Magnetic moments of Mn3Pt8Ni12Si6 (Fm-3m)

The starting structure is that of Mg3Ni20B6 (Fm-3m), with Mg replaced by Mn, the Ni on one of its sites replaced by Pt, and B replaced by Si.

Method
VASP relaxed the atoms and the lattice in PBE, with PBE PAW potentials (Si, Mn_pv, Ni_pv, Pt), a 520 eV cutoff, Gaussian smearing of 0.1 eV and 4×4×4 k-points along the computed cell's own vectors. The spins are collinear and spin–orbit coupling is left out, so no moment has an orbital part. An atom's moment is the part within a sphere round it, so the atoms' moments needn't add up to the cell's. In a test, such moments on V to Ni lay typically 0.2 to 0.4 μB from measured ordered moments. In a test, a search of spin orders like the one below ended with antiparallel spins for three in four known antiferromagnets, and with parallel ones for seven in eight ferromagnets.

Computing times, on virtual CPUs of a shared Intel Xeon server
Method | k-points | Work | Runs | Total CPU time
PBE (VASP) | 4×4×4 | 1 cell of 29 atoms, relaxed | 4 | 2.6 h
A total includes any relaxation, mostly from another method's geometry, and further runs for band edges, spin states, other properties or references, whose cells and meshes can differ.

The PBE formation energy is against the pure elements, each relaxed by the same method, and has no fitted corrections. In a test on known compounds, such values lay typically 0.05 eV per atom from measured enthalpies, and over 0.18 in one case of ten. It doesn't show whether the crystal is stable against other compounds.

Results
Net spin moment of the 29-atom cell: PBE gives 13.68 μB
Formation energy: PBE gives −0.364 eV/atom
Volume: PBE gives 13.47 Å³ per atom

In PBE the state given has parallel spins, and no gap or one of under 0.1 eV. Its spins started with sizes of 4 μB on Mn and 1.5 μB on Ni. The crystal was first relaxed from a start with parallel spins, and two other patterns of signs were then tried at that geometry. The first state is the one given. The nearest other had antiparallel spins that don't cancel, with a net moment of 4.91 μB for this cell, and lay 11 meV per atom of Mn above it. An order that wasn't tried may lie lower. The relaxation kept the symmetry of the atoms and their starting spins. Any distortions of under 0.02 Å were then averaged out.

Structure
The crystal is cubic (Fm-3m). Its 29-atom cell in extended XYZ format, in Å:
29
Lattice="0 5.8017 5.8017 5.8017 0 5.8017 5.8017 5.8017 0" pbc="T T T"
Si 5.802 8.597 5.802
Si 5.802 3.007 5.802
Si 8.597 5.802 5.802
Si 5.802 5.802 3.007
Si 5.802 5.802 8.597
Si 3.007 5.802 5.802
Mn 8.703 8.703 8.703
Mn 2.901 2.901 2.901
Mn 0 0 0
Ni 2 0 2
Ni 0 2 2
Ni 5.802 3.801 2
Ni 3.801 5.802 2
Ni 2 2 0
Ni 2 3.801 5.802
Ni 5.802 2 3.801
Ni 3.801 3.801 0
Ni 3.801 2 5.802
Ni 0 3.801 3.801
Ni 3.801 0 3.801
Ni 2 5.802 3.801
Pt 7.247 7.247 4.356
Pt 7.247 7.247 7.247
Pt 4.356 7.247 7.247
Pt 7.247 4.356 7.247
Pt 4.356 4.356 7.247
Pt 4.356 7.247 4.356
Pt 7.247 4.356 4.356
Pt 4.356 4.356 4.356

Spin moments in μB, in the same order of atoms:
PBE: −0.01 −0.01 −0.01 −0.01 −0.01 −0.01 3.88 3.88 3.85 0.11 0.11 0.11 0.11 0.11 0.11 0.11 0.11 0.11 0.11 0.11 0.11 0.07 0.07 0.07 0.07 0.07 0.07 0.07 0.07